Relaxed structures: NaTlS3

One point defect at a time was put into NaTlS3: Na vacancy; Na-on-Tl antisite; Na interstitial. The perfect cell has 30 atoms. Its lattice was held, and the atoms relaxed.

A neutral Na vacancy in NaTlS3 (Cm), 30-atom cell, relaxed in r2SCAN:
29
Lattice="3.0304 0 -8.514 -8.6703 0 -0.0673 4.3352 10.6189 0.0337" pbc="T T T"
Na -5.654 0 -8.494
Tl 2.989 3.508 -7.002
Tl -1.346 7.111 -7.036
Tl -1.553 0 -6.902
S -0.056 3.637 -5.917
S 4.279 6.982 -5.883
S -4.571 0 -5.701
S -0.543 1.935 -4.844
S 3.792 8.684 -4.811
S -0.596 5.273 -4.732
S 3.739 5.346 -4.698
S -4.877 1.703 -4.59
S -0.542 8.916 -4.556
Na -2.766 3.577 -4.218
Na 1.569 7.042 -4.184
Tl 1.454 3.279 -2.916
Tl -2.881 7.34 -2.95
Tl -2.724 0 -2.769
S -5.807 0 -1.635
S -1.552 3.485 -1.548
S 2.783 7.134 -1.514
S -2.12 5.22 -0.553
S -6.434 1.653 -0.545
S 2.215 5.399 -0.52
S -2.099 8.966 -0.511
S -2.134 1.846 -0.385
S 2.201 8.773 -0.352
Na -4.36 3.57 -0.08
Na -0.025 7.049 -0.046

A neutral Na vacancy in NaTlS3 (Cm), 30-atom cell, relaxed in PBEsol:
29
Lattice="2.8595 0 -8.0772 -8.6389 0 -0.2267 4.3194 10.5171 0.1134" pbc="T T T"
Na -5.794 0 -8.207
Tl -1.451 7.05 -6.759
Tl -1.664 0 -6.649
Tl 2.868 3.467 -6.645
S -0.122 3.584 -5.705
S 4.198 6.933 -5.592
S -4.621 0 -5.52
S -0.607 1.882 -4.617
S -0.684 5.225 -4.518
S 3.713 8.635 -4.503
S -4.979 1.711 -4.418
S 3.636 5.292 -4.404
S -0.66 8.806 -4.305
Na -2.858 3.527 -4.119
Na 1.462 6.99 -4.006
Tl -2.958 7.223 -2.858
Tl -2.776 0 -2.694
Tl 1.362 3.294 -2.745
S -5.796 0 -1.791
S -1.571 3.454 -1.524
S 2.749 7.063 -1.41
S -6.412 1.643 -0.656
S -2.137 5.192 -0.519
S -2.093 8.874 -0.543
S 2.182 5.325 -0.405
S -2.131 1.808 -0.349
Na -4.376 3.521 -0.185
S 2.189 8.709 -0.236
Na -0.056 6.996 -0.071

A neutral Na-on-Tl antisite in NaTlS3 (Cm), 30-atom cell, relaxed in r2SCAN:
30
Lattice="3.0304 0 -8.514 -8.6703 0 -0.0673 4.3352 10.6189 0.0337" pbc="T T T"
Na -1.325 3.492 -8.501
Na 3.01 7.127 -8.467
Tl 2.987 3.508 -7.065
Tl -1.348 7.111 -7.099
Tl -1.353 0 -6.986
S 0.012 3.447 -5.851
S -4.361 0 -5.814
S 4.348 7.172 -5.817
S -0.545 5.201 -4.861
S 3.79 5.418 -4.828
S -4.812 1.673 -4.637
S -0.537 1.833 -4.644
S 3.798 8.786 -4.611
S -0.477 8.946 -4.603
Na -2.759 3.58 -4.267
Na -7.074 0 -4.229
Na 1.576 7.039 -4.233
Tl -2.816 7.071 -2.773
Na -3.276 0 -2.728
Tl 1.52 3.547 -2.74
S -1.519 3.595 -1.623
S 2.816 7.024 -1.59
S -5.93 0 -1.516
S -2.215 1.831 -0.756
S 2.12 8.787 -0.722
S -6.546 1.684 -0.44
S -2.099 5.188 -0.389
S 2.236 5.431 -0.355
S -2.211 8.935 -0.406
Na -0.139 0 -0.051

A neutral Na-on-Tl antisite in NaTlS3 (Cm), 30-atom cell, relaxed in PBEsol:
30
Lattice="2.8595 0 -8.0772 -8.6389 0 -0.2267 4.3194 10.5171 0.1134" pbc="T T T"
Na -1.507 3.469 -8.163
Na 2.72 0 -8.074
Na 2.812 7.048 -8.05
Tl -1.433 0 -6.761
Tl -1.466 7.012 -6.819
Tl 2.853 3.505 -6.706
S -4.398 0 -5.702
S -0.089 3.435 -5.607
S 4.231 7.082 -5.494
S -0.661 5.17 -4.576
S -4.921 1.678 -4.545
S 3.658 5.347 -4.463
S -0.643 1.794 -4.433
S -0.601 8.839 -4.431
S 3.677 8.723 -4.32
Na -7.163 0 -4.183
Na -2.88 3.538 -4.135
Na 1.44 6.979 -4.022
Na -3.221 0 -2.702
Tl -2.845 7.016 -2.733
Tl 1.474 3.501 -2.619
S -5.902 0 -1.589
S -1.506 3.529 -1.606
S 2.814 6.988 -1.492
S -2.204 1.791 -0.674
S 2.116 8.726 -0.56
S -6.529 1.687 -0.507
S -2.112 5.159 -0.42
S -2.21 8.83 -0.394
S 2.207 5.358 -0.306
